Relaxed structures: ScCuO2

In ScCuO2, every Cu atom was replaced by Li, Rb or Au. Each began in the structure of ScCuO2, and the atoms and the lattice relaxed within its symmetry.

ScCuO2 (P63/mmc), relaxed in optB88-vdW (SIESTA):
{"group": "P6_3/mmc", "cell": {"a": 3.22, "c": 11.5}, "sites": [["Cu", "2c", "1/3", "2/3", 0.25], ["O", "4f", "1/3", "2/3", 0.0891], ["Sc", "2a", 0, 0, 0]]}

ScLiO2 (P63/mmc), unstable to distortion according to a learned potential, relaxed in r2SCAN (our DFT code):
{"group": "P6_3/mmc", "cell": {"a": 3.194, "c": 11.286}, "sites": [["Li", "2c", "1/3", "2/3", 0.25], ["O", "4f", "1/3", "2/3", 0.0937], ["Sc", "2a", 0, 0, 0]]}

ScLiO2 (P63/mmc), unstable to distortion according to a learned potential, relaxed in PBEsol (VASP):
{"group": "P6_3/mmc", "cell": {"a": 3.184, "c": 11.298}, "sites": [["Li", "2c", "1/3", "2/3", 0.25], ["O", "4f", "1/3", "2/3", 0.0936], ["Sc", "2a", 0, 0, 0]]}

ScLiO2 (P63/mmc), unstable to distortion according to a learned potential, relaxed in PBEsol+U (our DFT code):
{"group": "P6_3/mmc", "cell": {"a": 3.179, "c": 11.268}, "sites": [["Li", "2c", "1/3", "2/3", 0.25], ["O", "4f", "1/3", "2/3", 0.0935], ["Sc", "2a", 0, 0, 0]]}

ScLiO2 (P63/mmc), unstable to distortion according to a learned potential, relaxed in r2SCAN+D3(BJ)-ATM (our DFT code):
{"group": "P6_3/mmc", "cell": {"a": 3.186, "c": 11.26}, "sites": [["Li", "2c", "1/3", "2/3", 0.25], ["O", "4f", "1/3", "2/3", 0.0939], ["Sc", "2a", 0, 0, 0]]}

ScLiO2 (P63/mmc), unstable to distortion according to a learned potential, relaxed in MS0 (VASP):
{"group": "P6_3/mmc", "cell": {"a": 3.214, "c": 11.218}, "sites": [["Li", "2c", "1/3", "2/3", 0.25], ["O", "4f", "1/3", "2/3", 0.0948], ["Sc", "2a", 0, 0, 0]]}

ScLiO2 (P63/mmc), unstable to distortion according to a learned potential, relaxed in optB88-vdW (SIESTA):
{"group": "P6_3/mmc", "cell": {"a": 3.206, "c": 11.374}, "sites": [["Li", "2c", "1/3", "2/3", 0.25], ["O", "4f", "1/3", "2/3", 0.0937], ["Sc", "2a", 0, 0, 0]]}

ScRbO2 (P63/mmc), unstable to distortion according to a learned potential, relaxed in r2SCAN (our DFT code):
{"group": "P6_3/mmc", "cell": {"a": 3.267, "c": 14.251}, "sites": [["O", "4f", "1/3", "2/3", 0.0735], ["Rb", "2c", "1/3", "2/3", 0.25], ["Sc", "2a", 0, 0, 0]]}

ScRbO2 (P63/mmc), unstable to distortion according to a learned potential, relaxed in PBEsol (VASP):
{"group": "P6_3/mmc", "cell": {"a": 3.259, "c": 14.172}, "sites": [["O", "4f", "1/3", "2/3", 0.0736], ["Rb", "2c", "1/3", "2/3", 0.25], ["Sc", "2a", 0, 0, 0]]}

ScRbO2 (P63/mmc), unstable to distortion according to a learned potential, relaxed in PBEsol+U (our DFT code):
{"group": "P6_3/mmc", "cell": {"a": 3.252, "c": 14.139}, "sites": [["O", "4f", "1/3", "2/3", 0.0736], ["Rb", "2c", "1/3", "2/3", 0.25], ["Sc", "2a", 0, 0, 0]]}

ScRbO2 (P63/mmc), unstable to distortion according to a learned potential, relaxed in r2SCAN+D3(BJ)-ATM (our DFT code):
{"group": "P6_3/mmc", "cell": {"a": 3.257, "c": 14.221}, "sites": [["O", "4f", "1/3", "2/3", 0.0737], ["Rb", "2c", "1/3", "2/3", 0.25], ["Sc", "2a", 0, 0, 0]]}

ScRbO2 (P63/mmc), unstable to distortion according to a learned potential, relaxed in MS0 (VASP):
{"group": "P6_3/mmc", "cell": {"a": 3.291, "c": 14.312}, "sites": [["O", "4f", "1/3", "2/3", 0.0735], ["Rb", "2c", "1/3", "2/3", 0.25], ["Sc", "2a", 0, 0, 0]]}

ScRbO2 (P63/mmc), unstable to distortion according to a learned potential, relaxed in optB88-vdW (SIESTA):
{"group": "P6_3/mmc", "cell": {"a": 3.282, "c": 14.29}, "sites": [["O", "4f", "1/3", "2/3", 0.0736], ["Rb", "2c", "1/3", "2/3", 0.25], ["Sc", "2a", 0, 0, 0]]}

ScAuO2 (P63/mmc), relaxed in r2SCAN (our DFT code):
{"group": "P6_3/mmc", "cell": {"a": 3.237, "c": 12.167}, "sites": [["Au", "2c", "1/3", "2/3", 0.25], ["O", "4f", "1/3", "2/3", 0.082], ["Sc", "2a", 0, 0, 0]]}

ScAuO2 (P63/mmc), relaxed in PBEsol+U (our DFT code):
{"group": "P6_3/mmc", "cell": {"a": 3.216, "c": 12.087}, "sites": [["Au", "2c", "1/3", "2/3", 0.25], ["O", "4f", "1/3", "2/3", 0.0822], ["Sc", "2a", 0, 0, 0]]}

ScAuO2 (P63/mmc), relaxed in r2SCAN+D3(BJ)-ATM (our DFT code):
{"group": "P6_3/mmc", "cell": {"a": 3.226, "c": 12.157}, "sites": [["Au", "2c", "1/3", "2/3", 0.25], ["O", "4f", "1/3", "2/3", 0.0821], ["Sc", "2a", 0, 0, 0]]}

ScAuO2 (P63/mmc), relaxed in MS0 (VASP):
{"group": "P6_3/mmc", "cell": {"a": 3.269, "c": 12.069}, "sites": [["Au", "2c", "1/3", "2/3", 0.25], ["O", "4f", "1/3", "2/3", 0.082], ["Sc", "2a", 0, 0, 0]]}

ScAuO2 (P63/mmc), relaxed in optB88-vdW (SIESTA):
{"group": "P6_3/mmc", "cell": {"a": 3.237, "c": 12.355}, "sites": [["Au", "2c", "1/3", "2/3", 0.25], ["O", "4f", "1/3", "2/3", 0.0815], ["Sc", "2a", 0, 0, 0]]}
